Relaxed structures: LaYIrGa

Films of LaYIrGa with (010) faces were cut to different thicknesses. Each has the bulk's composition, and bare surfaces. Indices refer to the conventional cell of the ordered crystal (Amm2). The in-plane lattice was held at the bulk's, and all atoms relaxed.

LaYIrGa (Amm2), relaxed in PBEsol:
{"group": "Amm2", "cell": {"a": 4.352, "b": 4.162, "c": 10.322}, "sites": [["Ga", "2b", 0.5, 0, 0.5852], ["Ir", "2a", 0, 0, 0.7226], ["La", "2a", 0, 0, 0.9993], ["Y", "2b", 0.5, 0, 0.2863]]}

LaYIrGa (Amm2), relaxed in r2SCAN+SOC:
{"group": "Amm2", "cell": {"a": 4.386, "b": 4.289, "c": 10.316}, "sites": [["Ga", "2b", 0.5, 0, 0.5879], ["Ir", "2a", 0, 0, 0.7222], ["La", "2a", 0, 0, 0.9984], ["Y", "2b", 0.5, 0, 0.285]]}

The (010) surface of LaYIrGa (Amm2), 4.2 Å film, relaxed in r2SCAN:
8
Lattice="4.3902 0 0 0 10.2923 0 0 0 15.0811" pbc="T T F"
Y 2.195 1.875 5.96
La 0 5.698 6.557
Ga 2.195 9.098 6.98
Ir 0 2.952 7.367
Ir 0 8.098 7.714
Ga 2.195 3.952 8.101
La 0 0.552 8.524
Y 2.195 7.021 9.121

The (010) surface of LaYIrGa (Amm2), 4.2 Å film, relaxed in PBEsol:
8
Lattice="4.3516 0 0 0 10.3218 0 0 0 15.0811" pbc="T T F"
Y 2.176 1.909 6.011
La 0 5.668 6.575
Ga 2.176 9.151 6.933
Ir 0 2.951 7.425
Ir 0 8.111 7.656
Ga 2.176 3.99 8.149
La 0 0.507 8.506
Y 2.176 7.07 9.07

The (010) surface of LaYIrGa (Amm2), 4.2 Å film, relaxed in r2SCAN+SOC:
8
Lattice="4.3876 0 0 0 10.3148 0 0 0 15.0811" pbc="T T F"
Y 2.194 1.886 5.966
La 0 5.705 6.553
Ga 2.194 9.116 6.982
Ir 0 2.958 7.375
Ir 0 8.116 7.707
Ga 2.194 3.959 8.099
La 0 0.548 8.528
Y 2.194 7.043 9.115

The (010) surface of LaYIrGa (Amm2), 6.2 Å film, relaxed in r2SCAN:
12
Lattice="4.3902 0 0 0 10.2923 0 0 0 17.1623" pbc="T T F"
Ga 2.195 9.137 6.257
La 0 5.38 6.377
Y 2.195 2.207 6.847
Ir 0 8.018 6.755
Ir 0 2.924 8.581
Ga 2.195 4.474 8.581
Y 2.195 7.27 8.581
La 0 10.155 8.581
Y 2.195 2.207 10.315
Ir 0 8.018 10.408
La 0 5.38 10.786
Ga 2.195 9.137 10.906

The (010) surface of LaYIrGa (Amm2), 6.2 Å film, relaxed in PBEsol:
12
Lattice="4.3516 0 0 0 10.3218 0 0 0 17.1623" pbc="T T F"
Ga 2.176 9.167 6.298
La 0 5.387 6.444
Ir 0 8.027 6.845
Y 2.176 2.219 6.868
Ir 0 2.946 8.581
Ga 2.176 4.491 8.581
Y 2.176 7.276 8.581
La 0 10.206 8.581
Y 2.176 2.219 10.294
Ir 0 8.027 10.317
La 0 5.387 10.718
Ga 2.176 9.167 10.864

The (010) surface of LaYIrGa (Amm2), 6.2 Å film, relaxed in r2SCAN+SOC:
12
Lattice="4.3876 0 0 0 10.3148 0 0 0 17.1623" pbc="T T F"
Ga 2.194 9.149 6.255
La 0 5.389 6.381
Y 2.194 2.209 6.85
Ir 0 8.04 6.761
Ir 0 2.941 8.581
Ga 2.194 4.482 8.581
Y 2.194 7.288 8.581
La 0 10.18 8.581
Y 2.194 2.209 10.312
Ir 0 8.04 10.401
La 0 5.389 10.781
Ga 2.194 9.149 10.907

The (010) surface of LaYIrGa (Amm2), 8.3 Å film, relaxed in r2SCAN:
16
Lattice="4.3902 0 0 0 10.2923 0 0 0 19.2434" pbc="T T F"
La 0 5.485 6.342
Y 2.195 2.106 6.542
Ga 2.195 9.05 6.482
Ir 0 7.97 7.093
Ir 0 2.94 8.103
Ga 2.195 4.4 8.309
La 0 10.271 8.548
Y 2.195 7.315 8.964
Y 2.195 2.169 10.279
La 0 5.125 10.695
Ga 2.195 9.546 10.935
Ir 0 8.086 11.14
Ir 0 2.824 12.151
Y 2.195 7.252 12.701
Ga 2.195 3.903 12.762
La 0 0.339 12.901

The (010) surface of LaYIrGa (Amm2), 8.3 Å film, relaxed in PBEsol:
16
Lattice="4.3516 0 0 0 10.3218 0 0 0 19.2434" pbc="T T F"
La 0 5.458 6.439
Ga 2.176 9.094 6.536
Y 2.176 2.14 6.615
Ir 0 7.969 7.15
Ir 0 2.961 8.167
Ga 2.176 4.434 8.389
La 0 10.298 8.552
Y 2.176 7.325 8.975
Y 2.176 2.164 10.268
La 0 5.138 10.692
Ga 2.176 9.595 10.854
Ir 0 8.122 11.076
Ir 0 2.808 12.093
Y 2.176 7.301 12.628
Ga 2.176 3.933 12.707
La 0 0.297 12.805

The (010) surface of LaYIrGa (Amm2), 8.3 Å film, relaxed in r2SCAN+SOC:
16
Lattice="4.3876 0 0 0 10.3148 0 0 0 19.2434" pbc="T T F"
La 0 5.5 6.336
Y 2.194 2.109 6.549
Ga 2.194 9.054 6.484
Ir 0 7.994 7.099
Ir 0 2.96 8.107
Ga 2.194 4.41 8.298
La 0 10.284 8.569
Y 2.194 7.334 8.971
Y 2.194 2.176 10.272
La 0 5.126 10.674
Ga 2.194 9.567 10.945
Ir 0 8.118 11.137
Ir 0 2.836 12.144
Y 2.194 7.266 12.694
Ga 2.194 3.897 12.76
La 0 0.343 12.908

The (010) surface of LaYIrGa (Amm2), 10.4 Å film, relaxed in r2SCAN:
20
Lattice="4.3902 0 0 0 10.2923 0 0 0 21.3246" pbc="T T F"
La 0 5.417 6.31
Ga 2.195 9.058 6.344
Y 2.195 2.127 6.669
Ir 0 7.932 6.875
Ir 0 2.919 8.313
Ga 2.195 4.352 8.431
La 0 10.261 8.468
Y 2.195 7.3 8.771
Y 2.195 2.301 10.662
La 0 5.103 10.662
Ir 0 8.115 10.662
Ga 2.195 9.591 10.662
Y 2.195 7.3 12.554
Ga 2.195 4.352 12.894
La 0 10.261 12.856
Ir 0 2.919 13.011
Ir 0 7.932 14.45
Y 2.195 2.127 14.655
La 0 5.417 15.014
Ga 2.195 9.058 14.981

The (010) surface of LaYIrGa (Amm2), 10.4 Å film, relaxed in PBEsol:
20
Lattice="4.3516 0 0 0 10.3218 0 0 0 21.3246" pbc="T T F"
La 0 5.396 6.436
Ga 2.176 9.089 6.426
Y 2.176 2.143 6.775
Ir 0 7.934 6.984
Ir 0 2.938 8.393
Ga 2.176 4.389 8.498
La 0 10.283 8.503
Y 2.176 7.319 8.822
Y 2.176 2.3 10.662
La 0 5.116 10.662
Ir 0 8.158 10.662
Ga 2.176 9.641 10.662
Y 2.176 7.319 12.503
Ga 2.176 4.389 12.826
La 0 10.283 12.821
Ir 0 2.938 12.931
Ir 0 7.934 14.341
Y 2.176 2.143 14.549
La 0 5.396 14.888
Ga 2.176 9.089 14.898

The (010) surface of LaYIrGa (Amm2), 10.4 Å film, relaxed in r2SCAN+SOC:
20
Lattice="4.3876 0 0 0 10.3148 0 0 0 21.3246" pbc="T T F"
La 0 5.422 6.317
Ga 2.194 9.065 6.341
Y 2.194 2.135 6.671
Ir 0 7.954 6.884
Ir 0 2.937 8.313
Ga 2.194 4.357 8.437
La 0 10.284 8.464
Y 2.194 7.316 8.77
Y 2.194 2.302 10.662
La 0 5.111 10.662
Ir 0 8.154 10.662
Ga 2.194 9.604 10.662
Y 2.194 7.316 12.555
Ga 2.194 4.357 12.887
La 0 10.284 12.861
Ir 0 2.937 13.011
Ir 0 7.954 14.441
Y 2.194 2.135 14.654
La 0 5.422 15.007
Ga 2.194 9.065 14.983
